Relaxed structures: MgCd3Zn4O8

Biaxial strain was applied to MgCd3Zn4O8 in the (0001) plane. Positive strain is tensile. Indices refer to the conventional cell of the ordered crystal (P3m1). The atoms and the rest of the lattice relaxed, so that the only stress is the imposed one.

MgCd3Zn4O8 (P3m1), -2% biaxial strain in the (0001) plane, relaxed in PBEsol (VASP):
{"group": "P3m1", "cell": {"a": 6.584, "c": 5.598}, "sites": [["Cd", "3d", 0.1697, 0.3395, 0.0147], ["Mg", "1a", 0, 0, 0.509], ["O", "1a", 0, 0, 0.852], ["O", "1c", "2/3", "1/3", 0.3583], ["O", "3d", 0.1669, 0.3338, 0.4039], ["O", "3d", 0.5125, 0.0249, 0.8502], ["Zn", "1c", "2/3", "1/3", 0.0011], ["Zn", "3d", 0.5034, 0.0067, 0.5017]]}

MgCd3Zn4O8 (P3m1), -1% biaxial strain in the (0001) plane, relaxed in PBEsol (VASP):
{"group": "P3m1", "cell": {"a": 6.652, "c": 5.542}, "sites": [["Cd", "3d", 0.1699, 0.3398, 0.0112], ["Mg", "1a", 0, 0, 0.5072], ["O", "1a", 0, 0, 0.8546], ["O", "1c", "2/3", "1/3", 0.3613], ["O", "3d", 0.167, 0.334, 0.406], ["O", "3d", 0.5127, 0.0255, 0.8527], ["Zn", "1c", "2/3", "1/3", 0.0001], ["Zn", "3d", 0.5032, 0.0063, 0.4997]]}

MgCd3Zn4O8 (P3m1), +1% biaxial strain in the (0001) plane, relaxed in PBEsol (VASP):
{"group": "P3m1", "cell": {"a": 6.786, "c": 5.426}, "sites": [["Cd", "3d", 0.1701, 0.3403, 0.0033], ["Mg", "1a", 0, 0, 0.5033], ["O", "1a", 0, 0, 0.8602], ["O", "1c", "2/3", "1/3", 0.3675], ["O", "3d", 0.1673, 0.3346, 0.4102], ["O", "3d", 0.5132, 0.0265, 0.8582], ["Zn", "1c", "2/3", "1/3", 0.9982], ["Zn", "3d", 0.5029, 0.0058, 0.4959]]}

MgCd3Zn4O8 (P3m1), +2% biaxial strain in the (0001) plane, relaxed in PBEsol (VASP):
{"group": "P3m1", "cell": {"a": 6.853, "c": 5.362}, "sites": [["Cd", "3d", 0.1703, 0.3405, 0.9989], ["Mg", "1a", 0, 0, 0.5011], ["O", "1a", 0, 0, 0.8635], ["O", "1c", "2/3", "1/3", 0.3706], ["O", "3d", 0.1675, 0.3349, 0.4126], ["O", "3d", 0.5134, 0.0268, 0.8612], ["Zn", "1c", "2/3", "1/3", 0.9968], ["Zn", "3d", 0.5028, 0.0056, 0.4939]]}

MgCd3Zn4O8 (P3m1), +2% biaxial strain in the (0001) plane, other dimensions held, relaxed in PBEsol (VASP):
{"group": "P3m1", "cell": {"a": 6.853, "c": 5.485}, "sites": [["Cd", "3d", 0.1697, 0.3395, 0.0027], ["Mg", "1a", 0, 0, 0.504], ["O", "1a", 0, 0, 0.86], ["O", "1c", "2/3", "1/3", 0.3672], ["O", "3d", 0.1674, 0.3348, 0.4089], ["O", "3d", 0.513, 0.026, 0.8588], ["Zn", "1c", "2/3", "1/3", 0.9974], ["Zn", "3d", 0.5028, 0.0055, 0.4973]]}
